Relaxed structures: LiNbO3

In LiNbO3, one O atom in 24 was replaced by H, P or As. All runs used one cell of 40 atoms, in which the atoms and the lattice relaxed.

H substituting for O in LiNbO3 (R3c), 1 in 24, spin-polarized, relaxed in r2SCAN:
40
Lattice="5.1405 2.9722 -4.6233 -0.0047 5.941 4.6159 5.1481 -2.9821 4.6254" pbc="T T T"
Li 2.575 1.47 -2.272
O 5.763 1.433 -1.555
O 3.482 3.18 -1.6
O 6.104 4.312 -1.626
Nb 5.128 2.979 -0.681
Li 7.738 4.442 0.116
O 7.045 -0.081 0.722
O 1.998 -0.03 0.694
H 4.194 1.719 0.676
O 9.309 1.709 0.691
O 1.59 2.821 0.671
O 6.662 2.786 0.713
O 4.491 4.389 0.72
O 6.793 6.14 0.73
O 4.154 7.276 0.71
Nb 7.667 1.44 1.628
Nb 5.124 5.943 1.61
Nb 2.479 1.499 1.733
Li 2.61 -1.48 2.319
Li 10.218 2.997 2.277
Li 5.173 3.002 2.419
O 3.561 0.239 2.946
O 5.802 -1.572 3.048
O 6.134 1.352 3.019
O 3.235 2.929 2.999
O 8.364 2.925 3.02
O 0.916 4.64 3.029
O 6.075 4.659 3.033
O 3.588 5.775 3.023
O 8.716 5.782 3.027
Nb 5.176 -0.031 3.948
Nb 7.737 4.449 3.907
Nb 2.547 4.463 3.934
Li 5.181 5.819 4.54
Li 5.15 -2.955 4.613
Li 7.708 1.467 4.62
O 6.813 3.15 5.341
O 4.166 4.274 5.323
O 4.496 1.427 5.357
Nb 5.167 2.966 6.218

H substituting for O in LiNbO3 (R3c), 1 in 24, spin-polarized, relaxed in PBEsol:
40
Lattice="5.14 2.9702 -4.6049 -0.0061 5.9372 4.5963 5.1486 -2.9822 4.6067" pbc="T T T"
Li 2.573 1.463 -2.261
O 3.489 3.183 -1.605
O 6.108 4.304 -1.625
O 5.747 1.426 -1.547
Nb 5.124 2.984 -0.662
Li 2.562 4.449 0.007
Li 7.733 4.437 0.136
O 7.055 -0.088 0.712
O 2.016 -0.02 0.679
H 4.196 1.727 0.682
O 9.3 1.721 0.675
O 1.585 2.812 0.664
O 6.656 2.77 0.7
O 4.509 4.383 0.708
O 6.792 6.15 0.722
O 4.149 7.266 0.695
Nb 7.665 1.434 1.634
Nb 5.12 5.949 1.624
Nb 2.475 1.503 1.739
Li 2.61 -1.483 2.321
Li 10.212 2.997 2.272
Li 5.172 3.001 2.406
O 3.564 0.246 2.923
O 5.796 -1.573 3.03
O 6.137 1.342 3.003
O 3.231 2.921 2.979
O 8.353 2.916 3.001
O 0.917 4.647 3.011
O 6.081 4.661 3.009
O 3.592 5.744 2.99
O 8.722 5.77 3.006
Nb 5.172 -0.033 3.938
Nb 7.736 4.444 3.899
Nb 2.54 4.454 3.933
Li 5.18 5.816 4.534
Li 5.146 -2.951 4.593
O 4.505 1.423 5.327
O 6.81 3.154 5.313
O 4.161 4.266 5.295
Nb 5.166 2.963 6.199

P substituting for O in LiNbO3 (R3c), 1 in 24, spin-polarized, relaxed in r2SCAN:
40
Lattice="5.3628 3.075 -4.7999 -0.0331 5.9689 4.6478 5.1323 -2.9798 4.6053" pbc="T T T"
O 6 1.679 -1.926
O 3.623 3.289 -1.682
O 6.337 4.562 -1.656
Nb 5.313 3.072 -0.903
Li 2.711 4.476 -0.087
O 6.946 2.918 0.534
O 6.933 6.262 0.546
O 7.313 -0.009 0.598
O 9.553 1.777 0.568
O 4.664 4.529 0.611
O 4.252 7.33 0.582
O 1.872 -0.007 0.697
P 4.506 1.382 0.69
O 1.565 2.886 0.654
Nb 7.915 1.596 1.413
Nb 5.369 6.026 1.475
Nb 2.312 1.532 1.687
Li 7.814 -1.395 2.2
Li 10.38 3.171 2.161
Li 5.172 3.189 2.393
O 5.764 -1.479 2.949
O 6.147 1.383 2.917
O 8.461 3.002 2.896
O 3.596 5.826 2.939
O 8.884 5.869 2.859
O 3.197 3.021 2.999
O 0.9 4.735 3.041
O 6.2 4.821 2.959
O 3.421 0.229 3.116
Nb 5.145 0.09 3.816
Nb 7.957 4.585 3.791
Nb 2.631 4.565 3.884
Li 5.476 5.402 4.648
Li 2.566 1.512 4.661
O 6.755 3.283 5.236
O 4.513 1.443 5.341
O 4.068 4.236 5.329
Nb 5.215 2.965 6.212
Li 2.57 4.5 6.91
Li 5.088 2.986 9.234

P substituting for O in LiNbO3 (R3c), 1 in 24, spin-polarized, relaxed in PBEsol:
40
Lattice="5.3435 3.0613 -4.7633 -0.0342 5.9591 4.6216 5.1324 -2.9787 4.583" pbc="T T T"
O 5.971 1.664 -1.909
O 3.6 3.284 -1.662
O 6.317 4.531 -1.644
Nb 5.289 3.061 -0.87
Li 10.469 0.087 -0.185
Li 2.717 4.473 -0.064
O 6.923 2.901 0.534
O 6.914 6.256 0.54
O 7.301 -0.021 0.596
O 9.531 1.776 0.57
O 1.568 2.886 0.633
O 4.658 4.509 0.614
O 4.232 7.304 0.588
O 1.888 -0.009 0.688
P 4.516 1.356 0.714
Nb 7.892 1.584 1.426
Nb 5.356 6.016 1.492
Nb 2.323 1.543 1.683
Li 7.809 -1.402 2.219
Li 10.356 3.145 2.162
Li 2.6 -1.459 2.261
Li 5.151 3.191 2.366
O 8.875 5.84 2.846
O 5.752 -1.491 2.941
O 6.108 1.367 2.851
O 8.43 2.974 2.894
O 6.196 4.806 2.937
O 3.616 5.813 2.94
O 3.179 3.011 2.978
O 0.903 4.727 3.022
O 3.416 0.23 3.097
Nb 5.131 0.081 3.81
Nb 7.94 4.565 3.792
Nb 2.625 4.557 3.883
Li 2.567 1.512 4.639
Li 5.461 5.374 4.614
O 6.748 3.281 5.206
O 4.519 1.434 5.308
O 4.06 4.22 5.303
Nb 5.212 2.957 6.196

As substituting for O in LiNbO3 (R3c), 1 in 24, relaxed in r2SCAN (doubtful: the cells may differ in a second way, such as a distortion that only some of them made, so their differences needn't come from the stated change):
40
Lattice="5.4196 3.0543 -4.807 -0.0557 5.9938 4.6709 5.1234 -2.9475 4.5456" pbc="T T T"
O 6.022 1.682 -1.936
O 6.334 4.581 -1.689
O 3.644 3.307 -1.645
Nb 5.381 3.078 -0.869
Li 5.371 8.996 -0.157
Li 2.836 4.454 0.016
O 7.375 -0.014 0.535
O 9.617 1.775 0.475
O 7.069 2.957 0.454
O 1.603 2.894 0.582
O 4.717 4.551 0.633
O 6.985 6.293 0.556
O 4.292 7.341 0.574
O 1.908 0.003 0.673
As 4.681 1.362 0.885
Nb 7.977 1.604 1.358
Nb 5.425 6.065 1.484
Nb 2.312 1.533 1.709
Li 2.597 -1.448 2.234
Li 7.844 -1.347 2.158
Li 10.405 3.201 2.18
Li 5.073 3.321 2.423
O 5.821 1.413 2.515
O 8.905 5.865 2.793
O 5.765 -1.47 2.879
O 8.43 2.993 2.859
O 6.206 4.847 2.944
O 3.141 3.062 3.003
O 3.606 5.873 2.96
O 3.379 0.25 3.092
O 0.873 4.753 3.069
Nb 5.103 0.021 3.824
Nb 7.976 4.609 3.755
Nb 2.627 4.621 3.899
Li 2.573 1.578 4.639
Li 5.479 5.402 4.587
O 6.759 3.292 5.186
O 4.517 1.472 5.284
O 4.071 4.267 5.297
Nb 5.219 2.98 6.163

As substituting for O in LiNbO3 (R3c), 1 in 24, relaxed in PBEsol (doubtful: the cells may differ in a second way, such as a distortion that only some of them made, so their differences needn't come from the stated change):
40
Lattice="5.4002 3.052 -4.7624 -0.0445 5.9721 4.6291 5.1438 -2.9551 4.5408" pbc="T T T"
O 5.975 1.689 -1.919
O 6.335 4.563 -1.672
O 3.624 3.287 -1.628
Nb 5.343 3.109 -0.832
Li 5.369 8.971 -0.123
Li 2.832 4.484 0.036
O 9.597 1.783 0.492
O 1.611 2.875 0.549
O 7.049 2.93 0.452
O 4.292 7.28 0.544
O 7.393 -0.034 0.56
O 4.729 4.514 0.628
O 6.982 6.29 0.553
O 1.939 0.018 0.658
As 4.727 1.284 0.891
Nb 7.948 1.611 1.406
Nb 5.437 6.06 1.516
Nb 2.333 1.559 1.708
Li 2.602 -1.439 2.242
Li 7.84 -1.359 2.19
Li 10.393 3.183 2.21
Li 5.083 3.308 2.385
O 5.839 1.405 2.493
O 8.925 5.83 2.782
O 5.756 -1.472 2.869
O 3.146 3.048 2.942
O 8.413 2.952 2.87
O 6.224 4.821 2.92
O 3.634 5.856 2.936
O 0.893 4.731 3.042
O 3.387 0.256 3.078
Nb 7.984 4.599 3.778
Nb 5.088 0.017 3.853
Nb 2.652 4.61 3.893
Li 2.6 1.57 4.633
Li 5.518 5.286 4.595
O 4.556 1.45 5.25
O 6.771 3.298 5.168
O 4.071 4.21 5.255
Nb 5.248 2.964 6.182
